Relaxed structures: RbAg3Te2

Films of RbAg3Te2 with (110) faces were cut to different thicknesses. Each has the bulk's composition, and bare surfaces. The in-plane lattice was held at the bulk's, and all atoms relaxed.

RbAg3Te2 (C2/m), relaxed in PBEsol:
{"group": "C2/m", "cell": {"a": 17.22, "b": 4.517, "c": 9.168, "beta": 112.73}, "sites": [["Ag", "4i", 0.0572, 0, 0.4085], ["Ag", "4i", 0.0845, 0.5, 0.6246], ["Ag", "4i", 0.1904, 0.5, 0.4567], ["Rb", "4i", 0.1373, 0, 0.0507], ["Te", "4i", 0.021, 0.5, 0.2175], ["Te", "4i", 0.1993, 0, 0.6961]]}

The (110) surface of RbAg3Te2 (C2/m), 4.3 Å film, relaxed in PBEsol:
12
Lattice="9.1662 -0.0002 0 -3.3251 8.2582 0 0 0 16.8475" pbc="T T F"
Rb 2.047 0.868 6.472
Te 7.606 0.145 6.624
Ag 2.312 6.753 7.276
Te 0.085 5.353 7.437
Ag 7.167 2.503 7.846
Ag 5.176 6.31 8.013
Ag 0.665 3.183 8.835
Ag -1.326 6.99 9.002
Te 5.756 4.14 9.41
Ag 3.528 2.74 9.571
Te 1.56 1.09 10.224
Rb 7.119 0.367 10.376

The (110) surface of RbAg3Te2 (C2/m), 4.3 Å film, relaxed in r2SCAN:
12
Lattice="9.3037 -0.0043 0 -3.3787 8.4475 0 0 0 16.8475" pbc="T T F"
Rb 2.09 0.873 6.398
Te 7.765 0.111 6.652
Ag 2.369 6.923 7.282
Te 0.113 5.53 7.431
Ag 7.198 2.484 7.851
Ag 5.282 6.419 8.045
Ag 0.642 3.287 8.802
Ag -1.273 7.222 8.997
Te 5.811 4.176 9.416
Ag 3.555 2.783 9.566
Te 1.538 1.148 10.196
Rb 7.213 0.386 10.45

The (110) surface of RbAg3Te2 (C2/m), 8.7 Å film, relaxed in PBEsol:
24
Lattice="9.1662 -0.0002 0 -3.3251 8.2582 0 0 0 21.1921" pbc="T T F"
Rb 6.32 6.386 6.754
Ag 2.147 7.262 7.061
Te 0.518 5.24 7.223
Te 7.247 0.599 8.126
Te 2.011 1.067 8.167
Ag 4.725 1.732 8.22
Ag 2.543 3.812 8.349
Ag 0.37 7.402 9.212
Te 5.016 4.371 9.474
Ag 3.04 6.354 9.59
Rb -0.515 3.299 10.068
Ag 6.029 0.716 10.603
Ag 3.136 1.754 10.589
Rb -2.81 7.429 11.124
Ag 2.801 4.374 11.602
Te 0.825 6.358 11.719
Ag 5.471 3.326 11.98
Ag 3.298 6.917 12.843
Ag 4.441 0.739 12.972
Te 7.155 1.403 13.025
Te 1.918 1.871 13.066
Te 5.322 5.488 13.97
Ag 3.693 3.466 14.131
Rb -0.479 4.342 14.438

The (110) surface of RbAg3Te2 (C2/m), 8.7 Å film, relaxed in r2SCAN:
24
Lattice="9.3037 -0.0043 0 -3.3787 8.4475 0 0 0 21.1921" pbc="T T F"
Rb 6.439 6.569 6.703
Ag 2.176 7.351 7.028
Te 0.521 5.321 7.138
Te 7.311 0.587 8.056
Te 2.07 1.091 8.171
Ag 4.787 1.746 8.225
Ag 2.595 3.915 8.281
Ag 0.363 7.528 9.181
Te 5.092 4.496 9.462
Ag 3.067 6.48 9.584
Rb -0.536 3.35 10.013
Ag 6.156 0.697 10.581
Ag 3.146 1.826 10.611
Rb -2.845 7.624 11.179
Ag 2.857 4.49 11.609
Te 0.832 6.474 11.731
Ag 5.561 3.442 12.011
Ag 3.328 7.055 12.911
Ag 4.515 0.776 12.967
Te 7.232 1.431 13.021
Te 1.991 1.935 13.136
Te 5.402 5.648 14.054
Ag 3.747 3.618 14.165
Rb -0.516 4.401 14.489

The (110) surface of RbAg3Te2 (C2/m), 13.0 Å film, relaxed in PBEsol:
36
Lattice="9.1662 -0.0002 0 -3.3251 8.2582 0 0 0 25.5367" pbc="T T F"
Rb 6.317 6.299 6.8
Te 0.669 5.153 6.901
Ag 2.363 7.13 7.015
Ag 2.688 3.788 8.087
Te 2.048 1.012 8.161
Ag 4.745 1.548 8.252
Te 7.251 0.489 8.351
Ag 0.349 7.159 8.937
Te 4.985 4.261 9.638
Ag 3.012 6.193 9.613
Rb -0.462 3.404 9.853
Ag 3.113 2.125 10.497
Ag 5.661 0.435 10.775
Rb -2.838 7.481 11.047
Te 0.747 6.456 11.621
Ag 2.837 4.696 12.072
Ag 5.151 3.112 12.291
Te 7.365 1.554 12.684
Te 1.8 2.151 12.852
Ag 4.015 0.593 13.246
Ag 3.004 7.267 13.464
Te 5.094 5.507 13.915
Rb -0.488 4.483 14.49
Ag 3.504 3.271 14.761
Ag 6.052 1.581 15.04
Rb 0.461 0.302 15.684
Ag 2.829 5.77 15.924
Te 0.855 7.702 15.898
Ag 5.491 4.804 16.599
Te 1.914 3.216 17.185
Ag 4.42 2.157 17.285
Te 7.117 2.693 17.375
Ag 3.152 8.176 17.449
Ag 3.477 4.834 18.521
Te 5.171 6.811 18.636
Rb -0.477 5.665 18.737

The (110) surface of RbAg3Te2 (C2/m), 13.0 Å film, relaxed in r2SCAN:
36
Lattice="9.3037 -0.0043 0 -3.3787 8.4475 0 0 0 25.5367" pbc="T T F"
Rb 6.42 6.49 6.676
Te 0.627 5.216 6.783
Ag 2.384 7.171 6.952
Ag 2.709 3.906 8
Te 2.088 1.029 8.125
Te 7.317 0.438 8.246
Ag 4.79 1.456 8.176
Ag 0.291 7.234 8.829
Te 5.058 4.394 9.555
Ag 3.031 6.312 9.6
Rb -0.515 3.419 9.78
Ag 3.177 2.277 10.417
Ag 5.743 0.4 10.732
Rb -2.9 7.685 11.034
Te 0.74 6.582 11.576
Ag 2.853 4.815 12.085
Ag 5.194 3.216 12.271
Te 7.389 1.592 12.691
Te 1.912 2.193 12.845
Ag 4.107 0.569 13.265
Ag 3.069 7.418 13.451
Te 5.182 5.651 13.961
Rb -0.482 4.552 14.502
Ag 3.558 3.385 14.805
Ag 6.124 1.508 15.12
Rb 0.512 0.371 15.756
Ag 2.891 5.921 15.937
Te 0.864 7.839 15.982
Ag 5.631 4.999 16.707
Te 1.984 3.348 17.291
Ag 4.511 2.33 17.36
Te 7.213 2.757 17.412
Ag 3.214 8.327 17.537
Ag 3.538 5.062 18.585
Te 5.296 7.017 18.754
Rb -0.497 5.743 18.861
